Relaxed structures: CaNiRuGe2

One point defect at a time was put into CaNiRuGe2: Ni-on-Ge antisite; N interstitial. The perfect cell has 25 atoms. Its lattice was held, and the atoms relaxed.

CaNiRuGe2 (I-4m2), relaxed in PBEsol:
{"group": "I-4m2", "cell": {"a": 4.007, "c": 10.461}, "sites": [["Ca", "2a", 0, 0, 0], ["Ge", "4e", 0, 0, 0.3743], ["Ni", "2c", 0, 0.5, 0.25], ["Ru", "2d", 0, 0.5, 0.75]]}

CaNiRuGe2 (I-4m2), relaxed in r2SCAN+rVV10:
{"group": "I-4m2", "cell": {"a": 4.018, "c": 10.484}, "sites": [["Ca", "2a", 0, 0, 0], ["Ge", "4e", 0, 0, 0.3735], ["Ni", "2c", 0, 0.5, 0.25], ["Ru", "2d", 0, 0.5, 0.75]]}

A neutral Ni-on-Ge antisite in CaNiRuGe2 (I-4m2), 25-atom cell, relaxed in r2SCAN:
25
Lattice="2.016 -6.0481 5.2651 -2.016 6.0481 5.2651 -6.0481 -2.016 -5.2651" pbc="T T T"
Ni -4.012 -2.015 -2.626
Ru -6.048 0 -2.639
Ge -6.039 -2.029 -1.378
Ca -4.021 -4.006 -0.033
Ca -4.029 -0.031 -0.026
Ge -2.016 -2.016 1.209
Ge -2.004 -6.057 1.362
Ge -6.042 2.031 1.379
Ge -2.028 2.025 1.362
Ni -2.026 -4.028 2.621
Ru -3.996 -1.994 2.613
Ru -0.036 -2.038 2.613
Ni -6.048 0 2.636
Ni -2.006 -0.004 2.621
Ru -4.024 2.093 2.678
Ge -0.016 -4.056 3.898
Ge -4.042 -4.019 3.887
Ge -4.016 0.024 3.898
Ni -4.032 4.032 4.133
Ca -2.019 2.047 5.239
Ca -2.027 6.022 5.232
Ca -2.016 -2.016 5.279
Ge -0.006 -0.015 6.644
Ni -0.02 -2.017 7.904
Ru -2.024 -0.077 7.943

A neutral Ni-on-Ge antisite in CaNiRuGe2 (I-4m2), 25-atom cell, relaxed in PBEsol:
25
Lattice="2.0036 -6.0109 5.2305 -2.0036 6.0109 5.2305 -6.0109 -2.0036 -5.2305" pbc="T T T"
Ni -3.982 -2.003 -2.611
Ru -6.011 0 -2.623
Ge -5.999 -2.014 -1.348
Ca -3.993 -3.977 -0.035
Ca -3.999 -0.034 -0.027
Ge -2.004 -2.004 1.207
Ge -1.992 -6.018 1.33
Ge -6.005 2.015 1.347
Ge -2.015 2.01 1.33
Ni -2.014 -4.006 2.609
Ru -3.976 -1.982 2.603
Ru -0.031 -2.025 2.603
Ni -6.011 0 2.616
Ni -1.994 -0.002 2.609
Ru -3.999 2.09 2.657
Ge -4.02 -3.997 3.883
Ge -0.013 -4.038 3.888
Ge -3.995 0.03 3.888
Ni -4.007 4.007 4.119
Ca -2.004 -2.004 5.237
Ca -2.011 2.038 5.204
Ca -2.017 5.981 5.195
Ge -0.006 -0.011 6.578
Ni -0.026 -2.004 7.849
Ru -2.012 -0.086 7.888

A neutral Ni-on-Ge antisite in CaNiRuGe2 (I-4m2), 25-atom cell, relaxed in r2SCAN+rVV10:
25
Lattice="2.0089 -6.0268 5.2422 -2.0089 6.0268 5.2422 -6.0268 -2.0089 -5.2422" pbc="T T T"
Ni -3.998 -2.008 -2.616
Ru -6.027 0 -2.627
Ge -6.017 -2.021 -1.362
Ca -4.007 -3.992 -0.033
Ca -4.014 -0.03 -0.024
Ge -2.009 -2.009 1.202
Ge -1.997 -6.035 1.346
Ge -2.02 2.017 1.346
Ge -6.021 2.023 1.363
Ni -2.019 -4.014 2.611
Ru -3.983 -1.988 2.603
Ru -0.035 -2.03 2.603
Ni -6.027 0 2.624
Ni -1.999 -0.004 2.611
Ru -4.01 2.087 2.665
Ge -4.028 -4.005 3.88
Ge -0.015 -4.043 3.889
Ge -4.003 0.025 3.889
Ni -4.018 4.018 4.115
Ca -2.013 2.039 5.218
Ca -2.02 6.001 5.21
Ca -2.009 -2.009 5.254
Ge -0.006 -0.014 6.605
Ni -0.02 -2.01 7.868
Ru -2.017 -0.078 7.907

A neutral N interstitial in CaNiRuGe2 (I-4m2), 25-atom cell, relaxed in r2SCAN:
{"group": "I-4", "cell": {"a": 9.016, "c": 10.53}, "sites": [["Ca", "2a", 0, 0, 0], ["Ca", "8g", 0.0923, 0.2736, 0.5016], ["Ge", "4e", 0, 0, 0.3274], ["Ge", "8g", 0.0992, 0.3075, 0.1205], ["Ge", "8g", 0.0993, 0.3063, 0.878], ["N", "2b", 0, 0, 0.5], ["Ni", "2c", 0, 0.5, 0.25], ["Ni", "8g", 0.106, 0.7913, 0.7644], ["Ru", "2d", 0, 0.5, 0.75], ["Ru", "8g", 0.1067, 0.7883, 0.2366]]}

A neutral N interstitial in CaNiRuGe2 (I-4m2), 25-atom cell, relaxed in PBEsol:
{"group": "I-4", "cell": {"a": 8.961, "c": 10.461}, "sites": [["Ca", "2a", 0, 0, 0], ["Ca", "8g", 0.0923, 0.2728, 0.5018], ["Ge", "4e", 0, 0, 0.3262], ["Ge", "8g", 0.0992, 0.308, 0.119], ["Ge", "8g", 0.0994, 0.3064, 0.8789], ["N", "2b", 0, 0, 0.5], ["Ni", "2c", 0, 0.5, 0.25], ["Ni", "8g", 0.1063, 0.7908, 0.7651], ["Ru", "2d", 0, 0.5, 0.75], ["Ru", "8g", 0.1069, 0.7871, 0.2361]]}

A neutral N interstitial in CaNiRuGe2 (I-4m2), 25-atom cell, relaxed in r2SCAN+rVV10:
{"group": "I-4", "cell": {"a": 8.984, "c": 10.484}, "sites": [["Ca", "2a", 0, 0, 0], ["Ca", "8g", 0.0924, 0.2735, 0.5016], ["Ge", "4e", 0, 0, 0.327], ["Ge", "8g", 0.0992, 0.3077, 0.1199], ["Ge", "8g", 0.0993, 0.3064, 0.8786], ["N", "2b", 0, 0, 0.5], ["Ni", "2c", 0, 0.5, 0.25], ["Ni", "8g", 0.1061, 0.7911, 0.7646], ["Ru", "2d", 0, 0.5, 0.75], ["Ru", "8g", 0.1068, 0.788, 0.2364]]}
